Relaxed structures: FeCo2Ga

One point defect at a time was put into FeCo2Ga: Co-on-Fe antisite; Ga vacancy. The perfect cell has 32 atoms. Its lattice was held, and the atoms relaxed.

FeCo2Ga (P4/mmm), spin-polarized, relaxed in r2SCAN:
{"group": "P4/mmm", "cell": {"a": 3.984, "c": 2.893}, "sites": [["Co", "2e", 0, 0.5, 0.5], ["Fe", "1a", 0, 0, 0], ["Ga", "1c", 0.5, 0.5, 0]]}

A neutral Co-on-Fe antisite in FeCo2Ga (P4/mmm), 32-atom cell, spin-polarized, relaxed in r2SCAN:
{"group": "I4/mmm", "cell": {"a": 7.969, "c": 11.57}, "sites": [["Co", "2a", 0, 0, 0], ["Co", "16n", 0, 0.2484, 0.1239], ["Co", "16n", 0, 0.2502, 0.3746], ["Fe", "2b", 0, 0, 0.5], ["Fe", "4c", 0, 0.5, 0], ["Fe", "4d", 0, 0.5, 0.25], ["Fe", "4e", 0, 0, 0.2514], ["Ga", "8f", 0.25, 0.25, 0.25], ["Ga", "8h", 0.2486, 0.2486, 0.5]]}

A neutral Co-on-Fe antisite in FeCo2Ga (P4/mmm), 32-atom cell, spin-polarized, relaxed in PBEsol:
{"group": "I4/mmm", "cell": {"a": 7.882, "c": 11.57}, "sites": [["Co", "2a", 0, 0, 0], ["Co", "16n", 0, 0.2494, 0.375], ["Co", "16n", 0, 0.2507, 0.1248], ["Fe", "2b", 0, 0, 0.5], ["Fe", "4c", 0, 0.5, 0], ["Fe", "4d", 0, 0.5, 0.25], ["Fe", "4e", 0, 0, 0.2487], ["Ga", "8f", 0.25, 0.25, 0.25], ["Ga", "8h", 0.2497, 0.2497, 0]]}

A neutral Ga vacancy in FeCo2Ga (P4/mmm), 32-atom cell, spin-polarized, relaxed in r2SCAN:
{"group": "I4/mmm", "cell": {"a": 7.969, "c": 11.57}, "sites": [["Co", "16n", 0, 0.241, 0.3825], ["Co", "16n", 0, 0.2515, 0.1257], ["Fe", "8f", 0.25, 0.25, 0.25], ["Fe", "8h", 0.2473, 0.2473, 0], ["Ga", "2a", 0, 0, 0], ["Ga", "4c", 0, 0.5, 0], ["Ga", "4d", 0, 0.5, 0.25], ["Ga", "4e", 0, 0, 0.2497]]}

A neutral Ga vacancy in FeCo2Ga (P4/mmm), 32-atom cell, spin-polarized, relaxed in PBEsol:
{"group": "I4/mmm", "cell": {"a": 7.882, "c": 11.57}, "sites": [["Co", "16n", 0, 0.2469, 0.3781], ["Co", "16n", 0, 0.2486, 0.1253], ["Fe", "8f", 0.25, 0.25, 0.25], ["Fe", "8h", 0.2476, 0.2476, 0.5], ["Ga", "2a", 0, 0, 0], ["Ga", "4c", 0, 0.5, 0], ["Ga", "4d", 0, 0.5, 0.25], ["Ga", "4e", 0, 0, 0.2549]]}
